Monoclinic Ta2WNbMo2C3N3 from first principles

This crystal was built from TaNbCN (P3m1; itself made from NbN by substitution) by replacing 33.3% of the Ta by W in an ordered pattern, then replacing 66.7% of the Nb by Mo in an ordered pattern.

Method
Structure relaxed by r2SCAN in the program VASP. Relaxed separately: the machine-learned potential PET-OMat-S.

Computing times, on virtual CPUs of a shared Intel Xeon server
Method | k-points | One run
r2SCAN (VASP) | 7×7×6 | not given
r2SCAN (GPAW) | 7×7×6 | 11 min on 8 CPUs
r2SCAN+rVV10 (VASP) | 7×7×6 | not given
PET-OMat-S | n/a | under 1 s on 1 CPU
One run is the wall time to compute the 12-atom cell from scratch, at fixed geometry with those k-points, plus any analysis of its bands, orbitals and charges, which differs between methods.

The formation energy's elemental references include diamond-cubic C. The density of states is a broadened average over interpolated bands, and can be 20% or more from the value at the Fermi level itself.

Structure
data_Ta2WNbMo2C3N3
_symmetry_space_group_name_H-M 'Cm'
_symmetry_Int_Tables_number 8
_cell_length_a 5.109
_cell_length_b 8.867
_cell_length_c 5.55
_cell_angle_alpha 90
_cell_angle_beta 90
_cell_angle_gamma 90
loop_
_atom_site_label
_atom_site_fract_x
_atom_site_fract_y
_atom_site_fract_z
C1 0.1628 0.1668 0.0025
C2 0.6741 0 0.0026
N1 0.1623 0.1671 0.4975
N2 0.6754 0 0.4977
Mo1 0.333 0.3323 0.2449
Nb1 0.3343 0 0.2476
W1 0.0014 0 0.7549
Ta1 0.4992 0.1662 0.7537

Properties
Property | r2SCAN | PET-OMat-S
Formation energy (eV/atom) | −0.623 | −0.468
Volume per atom (Å³) | 10.48 | 10.57
Bulk modulus (GPa) | n/a | 324
Density of states within 0.4 eV of E_F (states/eV per atom) | 0.24 | n/a

It has no band gap in r2SCAN.

Stability
At 0 K, PET-OMat-S finds no imaginary vibration in a supercell of 48 atoms. Its r2SCAN energy of mixing from Ta2WNb3C3N3 and Ta2WMo3C3N3 in the P31m structure is −20 meV/atom.